Relaxed structures: NaNiAsO4

One point defect at a time was put into NaNiAsO4: O vacancy (3-fold site); As vacancy; O interstitial. The perfect cell has 42 atoms. Its lattice was held, and the atoms relaxed.

NaNiAsO4 (P-1), spin-polarized, relaxed in HSE06:
{"group": "P-1", "cell": {"a": 4.966, "b": 4.966, "c": 9.267, "alpha": 74.46, "beta": 74.46, "gamma": 60.0}, "sites": [["As", "2i", 0.066, 0.066, 0.802], ["Na", "2i", 0.2122, 0.2122, 0.3632], ["Ni", "2i", 0.3357, 0.3357, 0.9929], ["O", "2i", 0.0355, 0.376, 0.8637], ["O", "2i", 0.1283, 0.1283, 0.6149], ["O", "2i", 0.2751, 0.9645, 0.1362], ["O", "2i", 0.376, 0.7249, 0.8637]]}

NaNiAsO4 (started in P-1), spin-polarized, relaxed in PBEsol:
{"group": "R-3", "cell": {"a": 4.932, "c": 26.426}, "sites": [["As", "6c", 0, 0, 0.0655], ["Na", "6c", 0, 0, 0.2126], ["Ni", "6c", 0, 0, 0.3354], ["O", "6c", 0, 0, 0.1285], ["O", "18f", 0.0036, 0.6756, 0.712]]}

NaNiAsO4 (started in P-1), spin-polarized, relaxed in r2SCAN:
{"group": "R-3", "cell": {"a": 4.942, "c": 26.386}, "sites": [["As", "6c", 0, 0, 0.0663], ["Na", "6c", 0, 0, 0.2128], ["Ni", "6c", 0, 0, 0.3356], ["O", "6c", 0, 0, 0.1289], ["O", "18f", 0.0005, 0.3429, 0.379]]}

NaNiAsO4 (P-1), spin-polarized, relaxed in r2SCAN+rVV10:
{"group": "P-1", "cell": {"a": 4.92, "b": 4.92, "c": 9.225, "alpha": 74.53, "beta": 74.53, "gamma": 60.0}, "sites": [["As", "2i", 0.0665, 0.0664, 0.8006], ["Na", "2i", 0.2129, 0.213, 0.3613], ["Ni", "2i", 0.3355, 0.3355, 0.9935], ["O", "2i", 0.0364, 0.7204, 0.8625], ["O", "2i", 0.1292, 0.1293, 0.6123], ["O", "2i", 0.2796, 0.6193, 0.1375], ["O", "2i", 0.3807, 0.0364, 0.8625]]}

A neutral O vacancy (3-fold site) in NaNiAsO4 (P-1), 42-atom cell, spin-polarized, relaxed in HSE06:
41
Lattice="7.4486 4.3005 0 7.4486 -4.3005 0 2.4829 -1.4335 -8.8128" pbc="T T T"
Ni 7.478 1.402 -8.761
Ni 9.951 -2.829 -8.68
O 5.831 -1.432 -7.668
O 13.257 -0.046 -7.709
O 10.7 1.448 -7.654
O 10.751 -4.349 -7.591
O 8.231 -2.875 -7.647
O 13.203 -2.86 -7.553
O 10.823 -1.371 -7.607
O 15.759 -1.392 -7.616
O 8.311 -0.083 -7.578
As 7.438 -1.458 -7.102
As 12.447 -1.416 -7.08
As 9.923 2.851 -7.067
Na 4.995 -0.322 -5.562
Na 10.235 0.169 -5.567
O 7.29 -1.571 -5.46
Na 14.474 0.235 -5.458
O 12.467 -1.184 -5.439
O 10.024 2.755 -5.417
O 9.913 -0.248 -3.394
O 4.969 0.159 -3.408
O 7.423 -4.074 -3.261
Na 7.905 -1.614 -3.349
Na 12.487 -1.57 -3.201
Na 2.071 -1.178 -3.219
As 4.991 -0.016 -1.77
As 9.941 -0.043 -1.754
As 7.312 -4.101 -1.564
O 4.181 -1.434 -1.269
O 9.158 1.399 -1.303
O 6.605 -0.115 -1.209
O 11.559 -0.053 -1.205
O 1.587 -0.029 -1.181
O 6.603 2.904 -1.229
O 9.079 -1.391 -1.127
O 4.216 1.374 -1.149
Ni 2.482 1.402 -0.052
Ni 7.454 1.446 -0.114
Ni 12.411 1.42 -0.05
Ni 9.913 2.864 -0.037

A neutral O vacancy (3-fold site) in NaNiAsO4 (P-1), 42-atom cell, spin-polarized, relaxed in PBEsol:
41
Lattice="7.3979 4.2712 0 7.3979 -4.2712 0 2.466 -1.4237 -8.8086" pbc="T T T"
Ni 7.429 1.39 -8.76
Ni 9.846 -2.866 -8.714
O 5.754 -1.432 -7.673
O 13.2 -0.025 -7.742
O 10.662 1.393 -7.657
O 10.701 -4.294 -7.578
O 8.204 -2.901 -7.622
O 10.715 -1.389 -7.644
O 15.615 -1.395 -7.604
O 8.284 -0.05 -7.585
O 13.142 -2.89 -7.548
As 7.392 -1.447 -7.112
As 12.366 -1.414 -7.112
As 9.863 2.818 -7.064
Na 4.966 -0.264 -5.594
Na 10.142 0.126 -5.585
Na 7 -4.036 -5.46
O 7.241 -1.54 -5.452
O 12.369 -1.17 -5.454
O 9.959 2.713 -5.398
O 9.861 -0.244 -3.395
O 4.926 0.156 -3.416
Na 7.748 -1.516 -3.301
O 7.284 -3.958 -3.21
Na 12.363 -1.505 -3.191
Na 2.128 -1.197 -3.179
As 4.953 -0.013 -1.761
As 9.881 -0.045 -1.737
As 7.236 -4.045 -1.502
O 4.141 -1.462 -1.263
O 9.073 1.427 -1.31
O 6.601 -0.12 -1.218
O 11.537 -0.056 -1.206
O 1.606 -0.022 -1.173
O 6.544 2.85 -1.21
O 9.001 -1.427 -1.133
O 4.159 1.403 -1.148
Ni 5.004 -2.859 -0.064
Ni 7.411 1.424 -0.109
Ni 2.466 1.393 -0.045
Ni 9.85 2.836 -0.044

A neutral O vacancy (3-fold site) in NaNiAsO4 (P-1), 42-atom cell, spin-polarized, relaxed in r2SCAN:
41
Lattice="7.4128 4.2798 0 7.4128 -4.2798 0 2.4709 -1.4266 -8.7952" pbc="T T T"
Ni 9.892 -2.844 -8.677
Ni 7.442 1.395 -8.745
O 13.208 -0.04 -7.699
O 10.713 -4.321 -7.555
O 8.202 -2.881 -7.614
O 5.792 -1.428 -7.648
O 10.757 -1.378 -7.597
O 15.666 -1.39 -7.585
O 8.286 -0.069 -7.565
O 10.663 1.423 -7.626
O 13.151 -2.87 -7.533
As 7.407 -1.45 -7.081
As 12.39 -1.415 -7.066
As 9.877 2.83 -7.035
Na 4.971 -0.257 -5.592
Na 10.139 0.122 -5.585
Na 7.063 -4.067 -5.475
O 7.273 -1.545 -5.434
O 12.405 -1.195 -5.421
O 9.958 2.736 -5.38
O 9.863 -0.235 -3.403
O 4.961 0.145 -3.422
O 7.339 -4.021 -3.25
Na 7.763 -1.532 -3.3
Na 12.424 -1.514 -3.18
Na 2.109 -1.207 -3.178
As 4.966 -0.016 -1.779
As 9.894 -0.044 -1.758
As 7.266 -4.064 -1.551
O 4.151 -1.441 -1.275
O 9.105 1.407 -1.305
O 6.591 -0.121 -1.218
O 11.524 -0.056 -1.213
O 1.59 -0.025 -1.184
O 4.185 1.384 -1.163
O 6.568 2.882 -1.223
O 9.028 -1.403 -1.135
Ni 7.422 1.432 -0.109
Ni 12.381 1.41 -0.061
Ni 2.473 1.396 -0.05
Ni 9.867 2.847 -0.035

A neutral O vacancy (3-fold site) in NaNiAsO4 (P-1), 42-atom cell, spin-polarized, relaxed in r2SCAN+rVV10:
41
Lattice="7.3805 4.2611 0 7.3805 -4.2611 0 2.4602 -1.4204 -8.7765" pbc="T T T"
Ni 9.847 -2.844 -8.664
Ni 7.408 1.388 -8.725
O 13.157 -0.04 -7.691
O 8.17 -2.877 -7.593
O 5.764 -1.425 -7.631
O 10.706 -1.378 -7.582
O 15.592 -1.386 -7.56
O 10.623 1.41 -7.603
O 10.672 -4.301 -7.527
O 13.099 -2.866 -7.513
O 8.255 -0.065 -7.548
As 7.377 -1.445 -7.063
As 12.338 -1.409 -7.051
As 9.834 2.814 -7.01
Na 4.953 -0.241 -5.589
Na 10.08 0.105 -5.58
Na 7.054 -4.059 -5.469
O 7.245 -1.534 -5.416
O 12.355 -1.187 -5.407
O 9.907 2.719 -5.355
O 9.816 -0.234 -3.405
O 4.953 0.149 -3.426
Na 7.692 -1.5 -3.281
O 7.281 -3.982 -3.239
Na 12.377 -1.491 -3.173
Na 2.102 -1.214 -3.161
As 4.946 -0.014 -1.783
As 9.851 -0.045 -1.761
As 7.226 -4.035 -1.541
O 4.131 -1.441 -1.283
O 9.062 1.405 -1.308
O 6.568 -0.124 -1.219
O 11.481 -0.058 -1.219
O 1.581 -0.02 -1.184
O 4.164 1.381 -1.166
O 6.538 2.87 -1.219
O 8.989 -1.402 -1.136
Ni 4.959 -2.86 -0.069
Ni 7.392 1.423 -0.107
Ni 2.463 1.39 -0.047
Ni 9.825 2.833 -0.038

A neutral As vacancy in NaNiAsO4 (P-1), 42-atom cell, spin-polarized, relaxed in HSE06:
41
Lattice="7.4486 4.3005 0 7.4486 -4.3005 0 2.4829 -1.4335 -8.8128" pbc="T T T"
Ni 9.932 -2.856 -8.785
Ni 7.46 1.446 -8.79
Ni 12.427 1.373 -8.8
O 5.826 -1.396 -7.77
O 10.805 -4.365 -7.686
O 13.188 -2.888 -7.72
O 8.284 -0.069 -7.721
O 8.22 -2.849 -7.583
O 10.813 -1.41 -7.577
O 15.794 -1.403 -7.561
O 10.707 1.434 -7.623
O 13.257 -0.094 -7.501
As 7.41 -1.415 -7.155
As 12.428 -1.509 -7.057
As 2.534 -1.429 -7.079
Na 5.002 0.032 -5.805
Na 7.522 -4.341 -5.651
Na 9.834 -0.024 -5.676
O 7.293 -1.282 -5.498
O 12.463 -1.749 -5.416
O 2.631 -1.337 -5.422
O 10.097 0.046 -3.449
O 14.756 0.064 -3.422
Na 12.454 -1.204 -3.253
Na 2.571 -1.466 -3.132
Na 7.309 -1.533 -3.147
As 9.973 -0.023 -1.801
As 14.875 -0.006 -1.768
O 4.671 0.518 -1.818
O 4.08 1.622 -1.445
O 9.105 -1.408 -1.318
O 1.614 -0.077 -1.299
O 6.675 -2.899 -1.179
O 3.977 -1.707 -1.198
O 6.904 -0.073 -1.228
O 11.565 -0.052 -1.187
O 9.166 1.369 -1.249
O 6.603 2.908 -1.226
Ni 9.924 -2.876 -0.18
Ni 7.459 1.385 -0.124
Ni 4.961 -2.86 -0.042

A neutral As vacancy in NaNiAsO4 (P-1), 42-atom cell, spin-polarized, relaxed in PBEsol:
41
Lattice="7.3979 4.2712 0 7.3979 -4.2712 0 2.466 -1.4237 -8.8086" pbc="T T T"
O 10.738 -4.304 -7.72
O 13.127 -2.913 -7.739
O 5.729 -1.411 -7.743
O 8.25 -0.037 -7.713
O 10.658 1.379 -7.668
O 8.19 -2.876 -7.56
O 10.695 -1.415 -7.56
O 15.659 -1.412 -7.597
O 13.183 -0.071 -7.496
As 7.359 -1.414 -7.157
As 12.344 -1.515 -7.067
As 2.527 -1.44 -7.112
Na 4.973 0.012 -5.811
Na 14.888 -0.081 -5.656
Na 9.751 0.012 -5.674
O 7.238 -1.258 -5.485
O 12.405 -1.771 -5.414
O 2.632 -1.344 -5.434
O 10.002 -0.049 -3.44
O 14.677 0.062 -3.435
Na 12.387 -1.309 -3.238
Na 7.27 -1.452 -3.111
Na 2.754 -1.26 -3.059
O 4.507 0.747 -2.037
As 9.901 -0.038 -1.777
As 14.776 -0.015 -1.769
O 9.016 -1.448 -1.26
O 1.647 -0.077 -1.29
O 6.541 2.829 -1.254
O 6.596 -2.849 -1.194
O 11.539 -0.044 -1.185
O 9.072 1.385 -1.236
O 3.977 1.661 -1.238
O 3.989 -1.654 -1.106
O 6.79 -0.092 -1.148
Ni 9.843 -2.883 -0.161
Ni 7.382 1.319 -0.164
Ni 4.905 -2.824 -0.07
Ni 7.374 -1.391 -0.012
Ni 4.958 2.847 -0.009
Ni 9.915 2.767 -0.027

A neutral As vacancy in NaNiAsO4 (P-1), 42-atom cell, spin-polarized, relaxed in r2SCAN:
41
Lattice="7.4128 4.2798 0 7.4128 -4.2798 0 2.4709 -1.4266 -8.7952" pbc="T T T"
Ni 7.429 1.431 -8.779
O 10.751 -4.326 -7.688
O 13.133 -2.888 -7.699
O 5.776 -1.392 -7.73
O 8.256 -0.052 -7.677
O 8.193 -2.854 -7.557
O 10.741 -1.405 -7.56
O 15.701 -1.397 -7.564
O 10.665 1.413 -7.637
O 13.2 -0.077 -7.487
As 2.522 -1.427 -7.084
As 7.375 -1.412 -7.127
As 12.366 -1.499 -7.04
Na 4.964 0.017 -5.801
Na 7.49 -4.315 -5.657
Na 9.801 -0.004 -5.678
O 7.258 -1.291 -5.463
O 12.397 -1.733 -5.394
O 2.628 -1.343 -5.42
O 10.045 0.048 -3.45
O 14.693 0.048 -3.439
Na 12.407 -1.222 -3.228
Na 7.261 -1.484 -3.12
Na 2.603 -1.446 -3.112
As 9.921 -0.021 -1.798
As 14.809 -0.01 -1.782
O 4.647 0.505 -1.796
O 4.056 1.609 -1.362
O 9.057 -1.421 -1.315
O 1.63 -0.072 -1.311
O 6.63 -2.872 -1.202
O 3.976 -1.676 -1.163
O 6.834 -0.069 -1.187
O 11.527 -0.056 -1.189
O 9.104 1.378 -1.247
O 6.563 2.873 -1.245
Ni 9.875 -2.867 -0.174
Ni 4.926 -2.828 -0.065
Ni 7.406 1.357 -0.141
Ni 7.396 -1.399 0
Ni 9.92 2.796 -0.014

A neutral As vacancy in NaNiAsO4 (P-1), 42-atom cell, spin-polarized, relaxed in r2SCAN+rVV10:
41
Lattice="7.3805 4.2611 0 7.3805 -4.2611 0 2.4602 -1.4204 -8.7765" pbc="T T T"
Ni 7.399 1.422 -8.761
O 10.706 -4.3 -7.674
O 13.079 -2.879 -7.681
O 5.745 -1.387 -7.708
O 8.223 -0.047 -7.651
O 10.622 1.403 -7.62
O 8.162 -2.846 -7.533
O 10.688 -1.398 -7.546
O 15.627 -1.393 -7.544
O 13.143 -0.069 -7.469
As 2.512 -1.419 -7.066
As 7.342 -1.407 -7.104
As 12.311 -1.492 -7.024
Na 4.938 0.016 -5.774
Na 9.762 -0.007 -5.669
Na 7.459 -4.293 -5.646
O 12.339 -1.728 -5.377
O 2.622 -1.33 -5.403
O 7.221 -1.287 -5.44
O 10.009 0.051 -3.452
O 14.628 0.048 -3.44
Na 12.354 -1.219 -3.218
Na 7.211 -1.474 -3.112
Na 2.597 -1.438 -3.108
As 9.877 -0.02 -1.801
As 14.746 -0.01 -1.784
O 4.634 0.487 -1.787
O 4.043 1.595 -1.359
O 9.013 -1.42 -1.319
O 1.63 -0.072 -1.313
O 9.06 1.378 -1.251
O 6.598 -2.858 -1.201
O 3.966 -1.662 -1.167
O 6.794 -0.066 -1.193
O 11.48 -0.056 -1.188
O 6.533 2.855 -1.247
Ni 9.833 -2.855 -0.174
Ni 4.906 -2.815 -0.062
Ni 7.372 1.352 -0.141
Ni 7.361 -1.391 -0.004
Ni 9.878 2.785 -0.018

A neutral O interstitial in NaNiAsO4 (P-1), 42-atom cell, spin-polarized, relaxed in HSE06:
43
Lattice="7.4486 4.3005 0 7.4486 -4.3005 0 2.4829 -1.4335 -8.8128" pbc="T T T"
Ni 9.937 -2.799 -8.76
Ni 9.904 0.077 -8.803
Ni 12.363 -4.227 -8.744
Ni 4.971 -2.783 -8.643
Ni 14.891 -2.756 -8.636
O 8.213 -2.782 -7.725
O 10.743 -4.271 -7.565
O 10.783 -1.328 -7.61
O 13.165 -2.768 -7.496
O 15.749 -1.297 -7.523
O 8.304 0.034 -7.521
O 13.25 0.018 -7.512
O 10.692 1.529 -7.494
O 5.836 -1.339 -7.421
As 7.5 -1.391 -7.049
As 2.465 -1.345 -6.984
As 12.375 -1.35 -6.99
Na 4.822 0.071 -5.562
Na 7.706 -4.08 -5.538
Na 9.904 -0.226 -5.522
O 7.791 -1.575 -5.432
O 12.218 -1.382 -5.346
O 2.456 -1.183 -5.341
O 5.426 -0.77 -3.576
O 7.457 -4.301 -3.307
Na 7.621 -1.554 -3.254
O 9.91 0.182 -3.321
Na 12.511 -0.955 -3.204
Na 9.754 2.725 -3.173
O 4.311 1.25 -2.198
As 5.159 -0.293 -2.029
As 7.461 -4.254 -1.65
As 9.911 0.086 -1.67
O 6.668 -2.827 -1.166
O 4.108 -1.35 -1.227
O 9.095 -1.325 -1.184
O 6.613 0.015 -1.228
O 1.616 0.019 -1.094
O 11.531 0.026 -1.143
O 9.151 1.5 -1.09
O 6.589 2.998 -1.096
O 4.15 1.488 -0.79
Ni 4.939 -2.812 -0.024

A neutral O interstitial in NaNiAsO4 (P-1), 42-atom cell, spin-polarized, relaxed in PBEsol:
43
Lattice="7.3979 4.2712 0 7.3979 -4.2712 0 2.466 -1.4237 -8.8086" pbc="T T T"
Ni 9.871 -2.781 -8.764
Ni 9.834 0.079 -8.796
Ni 12.3 -4.194 -8.73
Ni 14.772 -2.748 -8.651
Ni 4.94 -2.761 -8.648
O 8.18 -2.795 -7.718
O 10.686 -4.207 -7.563
O 10.668 -1.323 -7.613
O 13.101 -2.78 -7.479
O 15.599 -1.298 -7.53
O 8.26 0.084 -7.522
O 13.184 0.058 -7.512
O 10.644 1.476 -7.505
O 5.749 -1.328 -7.418
As 7.445 -1.373 -7.062
As 2.448 -1.342 -7
As 12.289 -1.333 -6.997
Na 7.622 -4.062 -5.556
Na 9.836 -0.168 -5.536
Na 4.793 0.064 -5.546
O 7.735 -1.546 -5.428
O 12.133 -1.357 -5.337
O 2.441 -1.2 -5.34
O 5.392 -0.823 -3.569
O 7.423 -4.264 -3.307
O 9.831 0.173 -3.322
Na 7.595 -1.551 -3.243
Na 12.428 -0.946 -3.191
Na 9.705 2.74 -3.153
O 4.256 1.241 -2.261
As 5.123 -0.296 -2.019
As 9.837 0.085 -1.656
As 7.412 -4.222 -1.634
O 6.595 -2.771 -1.162
O 4.054 -1.376 -1.207
O 9.026 -1.362 -1.171
O 6.613 0.026 -1.223
O 1.649 0.031 -1.084
O 11.487 0.019 -1.138
O 9.062 1.527 -1.084
O 6.519 2.943 -1.1
O 4.12 1.473 -0.748
Ni 4.902 -2.794 -0.02

A neutral O interstitial in NaNiAsO4 (P-1), 42-atom cell, spin-polarized, relaxed in r2SCAN:
43
Lattice="7.4128 4.2798 0 7.4128 -4.2798 0 2.4709 -1.4266 -8.7952" pbc="T T T"
Ni 9.854 0.076 -8.787
Ni 12.312 -4.209 -8.721
Ni 9.89 -2.785 -8.745
Ni 4.951 -2.769 -8.629
Ni 14.815 -2.747 -8.628
O 8.181 -2.778 -7.702
O 10.714 -1.322 -7.589
O 10.697 -4.236 -7.54
O 13.112 -2.769 -7.472
O 15.657 -1.294 -7.504
O 13.197 0.033 -7.485
O 8.269 0.055 -7.5
O 10.65 1.503 -7.48
O 5.787 -1.33 -7.396
As 7.462 -1.38 -7.026
As 2.454 -1.343 -6.965
As 12.315 -1.344 -6.968
Na 4.8 0.084 -5.552
Na 7.637 -4.073 -5.549
Na 9.855 -0.174 -5.531
O 7.755 -1.559 -5.405
O 12.164 -1.38 -5.319
O 2.446 -1.198 -5.316
O 5.397 -0.803 -3.58
O 7.43 -4.268 -3.316
O 9.865 0.174 -3.327
Na 7.603 -1.556 -3.232
Na 12.443 -0.939 -3.184
Na 9.726 2.745 -3.14
O 4.274 1.244 -2.237
As 5.133 -0.297 -2.036
As 7.426 -4.232 -1.654
As 9.862 0.082 -1.673
O 6.625 -2.799 -1.167
O 4.076 -1.356 -1.223
O 9.05 -1.341 -1.184
O 6.598 0.019 -1.237
O 1.626 0.021 -1.097
O 11.49 0.021 -1.144
O 9.098 1.505 -1.091
O 6.546 2.969 -1.11
O 4.134 1.47 -0.773
Ni 4.913 -2.798 -0.02

A neutral O interstitial in NaNiAsO4 (P-1), 42-atom cell, spin-polarized, relaxed in r2SCAN+rVV10:
43
Lattice="7.3805 4.2611 0 7.3805 -4.2611 0 2.4602 -1.4204 -8.7765" pbc="T T T"
Ni 9.809 0.075 -8.769
Ni 12.261 -4.193 -8.7
Ni 9.847 -2.772 -8.73
Ni 4.931 -2.756 -8.609
Ni 14.751 -2.737 -8.611
O 8.146 -2.766 -7.686
O 10.663 -1.318 -7.57
O 10.651 -4.211 -7.522
O 13.06 -2.762 -7.454
O 15.583 -1.288 -7.485
O 13.143 0.038 -7.46
O 8.234 0.063 -7.477
O 10.606 1.49 -7.46
O 5.754 -1.323 -7.372
As 7.428 -1.371 -7.004
As 2.444 -1.337 -6.945
As 12.262 -1.34 -6.948
Na 7.596 -4.057 -5.541
Na 9.812 -0.16 -5.524
Na 4.771 0.099 -5.533
O 7.728 -1.554 -5.386
O 12.109 -1.386 -5.299
O 2.437 -1.191 -5.297
O 5.371 -0.815 -3.58
O 7.4 -4.25 -3.317
O 9.822 0.176 -3.328
Na 7.579 -1.552 -3.221
Na 12.387 -0.928 -3.177
Na 9.686 2.742 -3.127
O 4.247 1.241 -2.243
As 5.109 -0.298 -2.039
As 7.393 -4.214 -1.656
As 9.819 0.081 -1.674
O 6.592 -2.782 -1.171
O 4.052 -1.354 -1.222
O 9.012 -1.344 -1.187
O 6.576 0.022 -1.244
O 1.624 0.021 -1.098
O 11.445 0.019 -1.145
O 9.056 1.501 -1.089
O 6.513 2.951 -1.113
O 4.122 1.453 -0.773
Ni 4.891 -2.786 -0.02
